Relaxed structures: GaAl2B3N6

Hydrostatic pressure was applied to GaAl2B3N6. The atoms and the lattice relaxed at each pressure.

GaAl2B3N6 (Amm2), unstable to distortion according to a learned potential, relaxed in PBE+D3(BJ) (VASP):
{"group": "Amm2", "cell": {"a": 6.276, "b": 2.895, "c": 15.029}, "sites": [["Al", "2b", 0.5, 0, 0.224], ["Al", "2b", 0.5, 0, 0.8876], ["B", "2a", 0, 0, 0.0004], ["B", "2a", 0, 0, 0.3334], ["B", "2a", 0, 0, 0.6666], ["Ga", "2b", 0.5, 0, 0.5547], ["N", "2a", 0, 0, 0.2224], ["N", "2a", 0, 0, 0.5557], ["N", "2a", 0, 0, 0.8891], ["N", "2b", 0.5, 0, 0.1139], ["N", "2b", 0.5, 0, 0.4414], ["N", "2b", 0.5, 0, 0.7774]]}

GaAl2B3N6 (Amm2), at 1 GPa, relaxed in PBE+D3(BJ) (VASP):
{"group": "Amm2", "cell": {"a": 6.099, "b": 2.893, "c": 15.014}, "sites": [["Al", "2b", 0.5, 0, 0.1124], ["Al", "2b", 0.5, 0, 0.776], ["B", "2a", 0, 0, 0.3334], ["B", "2a", 0, 0, 0.6666], ["B", "2a", 0, 0, 0.9997], ["Ga", "2b", 0.5, 0, 0.4453], ["N", "2a", 0, 0, 0.1109], ["N", "2a", 0, 0, 0.4443], ["N", "2a", 0, 0, 0.7776], ["N", "2b", 0.5, 0, 0.2226], ["N", "2b", 0.5, 0, 0.5586], ["N", "2b", 0.5, 0, 0.8861]]}

GaAl2B3N6 (Amm2), at 2 GPa, relaxed in PBE+D3(BJ) (VASP):
{"group": "Amm2", "cell": {"a": 5.963, "b": 2.89, "c": 15.0}, "sites": [["Al", "2b", 0.5, 0, 0.224], ["Al", "2b", 0.5, 0, 0.8876], ["B", "2a", 0, 0, 0.0003], ["B", "2a", 0, 0, 0.3334], ["B", "2a", 0, 0, 0.6666], ["Ga", "2b", 0.5, 0, 0.5547], ["N", "2a", 0, 0, 0.2224], ["N", "2a", 0, 0, 0.5557], ["N", "2a", 0, 0, 0.8891], ["N", "2b", 0.5, 0, 0.1139], ["N", "2b", 0.5, 0, 0.4414], ["N", "2b", 0.5, 0, 0.7774]]}

GaAl2B3N6 (Amm2), at 3 GPa, relaxed in PBE+D3(BJ) (VASP):
{"group": "Amm2", "cell": {"a": 5.851, "b": 2.888, "c": 14.987}, "sites": [["Al", "2b", 0.5, 0, 0.2241], ["Al", "2b", 0.5, 0, 0.8876], ["B", "2a", 0, 0, 0.0003], ["B", "2a", 0, 0, 0.3334], ["B", "2a", 0, 0, 0.6666], ["Ga", "2b", 0.5, 0, 0.5547], ["N", "2a", 0, 0, 0.2224], ["N", "2a", 0, 0, 0.5556], ["N", "2a", 0, 0, 0.8891], ["N", "2b", 0.5, 0, 0.1139], ["N", "2b", 0.5, 0, 0.4414], ["N", "2b", 0.5, 0, 0.7774]]}

GaAl2B3N6 (Amm2), at 4 GPa, relaxed in PBE+D3(BJ) (VASP):
{"group": "Amm2", "cell": {"a": 5.757, "b": 2.885, "c": 14.974}, "sites": [["Al", "2b", 0.5, 0, 0.224], ["Al", "2b", 0.5, 0, 0.8876], ["B", "2a", 0, 0, 0.0003], ["B", "2a", 0, 0, 0.3335], ["B", "2a", 0, 0, 0.6666], ["Ga", "2b", 0.5, 0, 0.5546], ["N", "2a", 0, 0, 0.2225], ["N", "2a", 0, 0, 0.5556], ["N", "2a", 0, 0, 0.8892], ["N", "2b", 0.5, 0, 0.1139], ["N", "2b", 0.5, 0, 0.4414], ["N", "2b", 0.5, 0, 0.7774]]}
